Relaxed structures: BiGaO3

One point defect at a time was put into BiGaO3: Bi vacancy; Ga-on-Bi antisite. The perfect cell has 30 atoms. Its lattice was held, and the atoms relaxed.

BiGaO3 (Cm), relaxed in r2SCAN:
{"group": "Cm", "cell": {"a": 5.256, "b": 5.232, "c": 4.744, "beta": 92.82}, "sites": [["Bi", "2a", 0.0231, 0, 0.0423], ["Ga", "2a", 0.0712, 0.5, 0.4795], ["O", "2a", 0.0982, 0.5, 0.8644], ["O", "4b", 0.3238, 0.2531, 0.3425]]}

BiGaO3 (Cm), relaxed in r2SCAN+D3(BJ)-ATM:
{"group": "Cm", "cell": {"a": 5.241, "b": 5.219, "c": 4.71, "beta": 92.55}, "sites": [["Bi", "2a", 0.0261, 0, 0.0404], ["Ga", "2a", 0.0708, 0.5, 0.4793], ["O", "2a", 0.0966, 0.5, 0.8666], ["O", "4b", 0.3234, 0.2528, 0.3425]]}

A neutral Bi vacancy in BiGaO3 (Cm), 30-atom cell, spin-polarized, relaxed in r2SCAN:
29
Lattice="-0.1716 5.2316 4.7405 -5.4272 0 4.8088 7.7117 -2.6158 4.6381" pbc="T T T"
Ga -2.224 0.007 2.285
O 2.885 -0.523 4.008
O -2.066 0.025 4.121
O 0.239 2.247 4.06
Bi 5.302 -0.135 4.849
Bi 0.068 0.022 5.032
Bi -2.488 2.593 5.213
O 1.412 3.971 6.085
O 6.56 -1.211 6.235
O 4.166 1.204 6.191
O 1.555 1.408 6.203
O 3.946 -1.351 6.318
O -1.024 1.161 6.502
O 1.3 -1.15 6.55
O -3.62 1.444 6.64
O -1.296 3.726 6.635
Ga 0.256 2.717 6.947
Ga -2.588 -0.119 6.994
Ga 2.749 0.108 6.977
Ga -5.186 2.523 7.034
O 2.718 0.558 8.775
O 0.624 2.749 8.775
O 4.76 2.695 8.751
Bi 2.636 2.571 9.644
Bi -2.878 2.772 9.573
O -1.421 3.821 10.962
O 3.893 1.353 11.061
O 1.358 1.453 11.113
Ga -0.133 2.595 11.758

A neutral Bi vacancy in BiGaO3 (Cm), 30-atom cell, spin-polarized, relaxed in PBEsol:
29
Lattice="-0.1546 5.2039 4.7562 -5.3812 0 4.8069 7.6853 -2.602 4.6802" pbc="T T T"
Ga -2.207 0.036 2.29
O 2.83 -0.491 4.057
O -2.04 0.061 4.131
O 0.215 2.23 4.096
Bi 0.104 0.032 4.987
Bi -2.451 2.578 5.214
O 4.09 1.279 6.149
O 6.642 -1.278 6.202
O 1.528 1.351 6.222
O 1.441 3.929 6.152
O 4.043 -1.277 6.375
O 1.435 -1.265 6.486
O -1.006 1.165 6.493
O -3.555 1.462 6.694
O -1.305 3.699 6.673
Ga -2.532 -0.109 7.029
Ga 2.776 0.109 7.013
Ga 0.255 2.683 6.983
Ga -5.136 2.497 7.066
O 2.685 0.555 8.813
O 0.587 2.705 8.823
O 4.763 2.671 8.799
Bi -2.788 2.738 9.622
Bi 0.003 -0.088 9.713
Bi 2.623 2.612 9.724
O -1.337 3.843 11.001
O 3.847 1.384 11.115
O 1.297 1.341 11.151
Ga -0.105 2.576 11.807

A neutral Bi vacancy in BiGaO3 (Cm), 30-atom cell, spin-polarized, relaxed in r2SCAN+D3(BJ)-ATM:
29
Lattice="-0.16 5.2187 4.7069 -5.4005 0 4.7624 7.7006 -2.6093 4.6236" pbc="T T T"
Ga -2.217 0.013 2.261
O 2.874 -0.524 3.996
O 0.233 2.239 4.042
O -2.05 0.036 4.095
Bi 5.318 -0.125 4.815
Bi 0.091 0.024 4.983
Bi -2.464 2.587 5.157
O 1.419 3.963 6.038
O 4.165 1.207 6.143
O 6.569 -1.213 6.19
O 1.569 1.402 6.161
O 3.959 -1.344 6.296
O 1.319 -1.155 6.505
O -1.002 1.154 6.462
O -3.592 1.44 6.588
O -1.282 3.718 6.585
Ga -2.565 -0.119 6.935
Ga 2.761 0.107 6.935
Ga 0.267 2.708 6.894
Ga -5.153 2.517 6.971
O 2.721 0.557 8.73
O 0.633 2.739 8.722
O 4.765 2.683 8.71
Bi -2.833 2.766 9.489
Bi 2.647 2.574 9.593
O -1.391 3.81 10.882
O 3.899 1.349 11.003
O 1.37 1.442 11.046
Ga -0.107 2.587 11.675

A neutral Bi vacancy in BiGaO3 (Cm), 30-atom cell, spin-polarized, relaxed in HSE06:
29
Lattice="-0.1977 5.2322 4.785 -5.4614 0 4.8826 7.6978 -2.6161 4.6388" pbc="T T T"
Ga -2.21 -0.01 2.325
O 2.916 -0.544 4.001
O 0.238 2.22 4.076
O -2.07 0.028 4.163
Bi 5.188 -0.187 4.845
Bi -0.004 0.024 5.145
Bi -2.522 2.596 5.32
O 1.367 3.986 6.12
O 4.171 1.166 6.244
O 3.846 -1.371 6.299
O 6.478 -1.195 6.268
O 1.534 1.438 6.251
O -1.066 1.155 6.585
O 1.181 -1.069 6.668
O -3.675 1.453 6.707
O -1.309 3.709 6.735
Ga 2.71 0.117 7.02
Ga 0.252 2.732 7.037
Ga -2.644 -0.122 7.079
Ga -5.261 2.513 7.125
O 2.736 0.567 8.823
O 4.699 2.708 8.781
O 0.675 2.757 8.848
Bi 2.628 2.521 9.683
Bi -2.997 2.781 9.681
O 3.891 1.365 11.118
O -1.51 3.801 11.051
O 1.372 1.512 11.212
Ga -0.196 2.589 11.852

A neutral Ga-on-Bi antisite in BiGaO3 (Cm), 30-atom cell, relaxed in r2SCAN:
30
Lattice="-0.1716 5.2316 4.7405 -5.4272 0 4.8088 7.7117 -2.6158 4.6381" pbc="T T T"
Ga -0.052 0.064 0.727
Ga -2.432 -0.028 2.35
O 2.743 0.102 4
O 0.444 2.383 4.019
O -2.378 0.164 4.162
Bi -2.778 2.45 4.832
Bi 2.465 2.512 4.796
Bi -0.081 -0.026 4.98
Bi 5.327 0.042 4.958
O 4.045 -1.353 6.232
O 1.478 -1.302 6.234
O -4.002 1.178 6.184
O 1.383 3.903 6.152
O 6.597 -1.189 6.34
O 1.458 1.309 6.317
O 4.24 1.252 6.438
O -1.272 1.367 6.366
O -1.105 -1.267 6.583
O -1.078 4.116 6.646
Ga 2.761 -0.021 6.931
Ga -2.586 -0.052 6.987
Ga -5.124 2.64 7.034
Ga 0.072 2.643 6.972
O 2.804 0.078 8.745
O 0.282 2.587 8.787
O 6.138 2.615 8.772
Bi 2.396 2.668 9.513
O 1.389 1.368 10.97
O 4.023 1.153 11.084
Ga 0.112 2.649 11.829

A neutral Ga-on-Bi antisite in BiGaO3 (Cm), 30-atom cell, relaxed in PBEsol:
30
Lattice="-0.1546 5.2039 4.7562 -5.3812 0 4.8069 7.6853 -2.602 4.6802" pbc="T T T"
Ga -0.032 0.02 0.72
Ga -2.407 -0.01 2.365
O 2.777 0.14 4.029
O 0.449 2.346 4.054
O -2.316 0.166 4.177
Bi 2.545 2.506 4.846
Bi -2.677 2.482 4.873
Bi -0.02 -0.01 4.967
O -3.941 1.198 6.187
O 1.36 3.916 6.166
O 1.482 -1.294 6.282
O 4.045 -1.327 6.276
O 1.472 1.312 6.343
O 6.596 -1.225 6.371
O -1.23 1.345 6.37
O 4.194 1.274 6.409
O -1.111 4.019 6.607
Ga -2.549 -0.035 7.006
Ga 2.767 -0.014 6.986
Ga 0.109 2.613 7.016
Ga -5.074 2.602 7.064
O 2.82 0.156 8.8
O 0.293 2.547 8.837
O 6.082 2.585 8.834
Bi 2.455 2.598 9.589
Bi -0.062 0.032 9.763
O 1.386 1.331 11.033
O 3.985 1.204 11.109
O -1.276 3.916 11.324
Ga 0.128 2.635 11.869

A neutral Ga-on-Bi antisite in BiGaO3 (Cm), 30-atom cell, relaxed in r2SCAN+D3(BJ)-ATM:
30
Lattice="-0.16 5.2187 4.7069 -5.4005 0 4.7624 7.7006 -2.6093 4.6236" pbc="T T T"
Ga -0.047 0.071 0.714
Ga -2.423 -0.03 2.326
O 2.736 0.081 3.988
O 0.446 2.393 4.011
O -2.373 0.149 4.137
Bi -2.749 2.44 4.787
Bi 2.488 2.522 4.77
Bi -0.046 -0.024 4.928
O -3.977 1.175 6.143
O 1.402 3.892 6.121
O 4.046 -1.357 6.188
O 1.487 -1.295 6.188
O 6.589 -1.181 6.321
O 1.467 1.306 6.281
O -1.258 1.363 6.323
O 4.238 1.245 6.401
O -1.091 -1.272 6.526
O -1.06 4.105 6.593
Ga -2.56 -0.048 6.929
Ga 2.768 -0.023 6.887
Ga 0.086 2.634 6.921
Ga -5.096 2.64 6.98
O 2.808 0.055 8.698
O 0.293 2.59 8.736
O 6.126 2.62 8.729
Bi 2.424 2.673 9.433
Bi -0.059 0.041 9.684
O 1.411 1.368 10.896
O 4.039 1.148 11.013
Ga 0.134 2.641 11.74
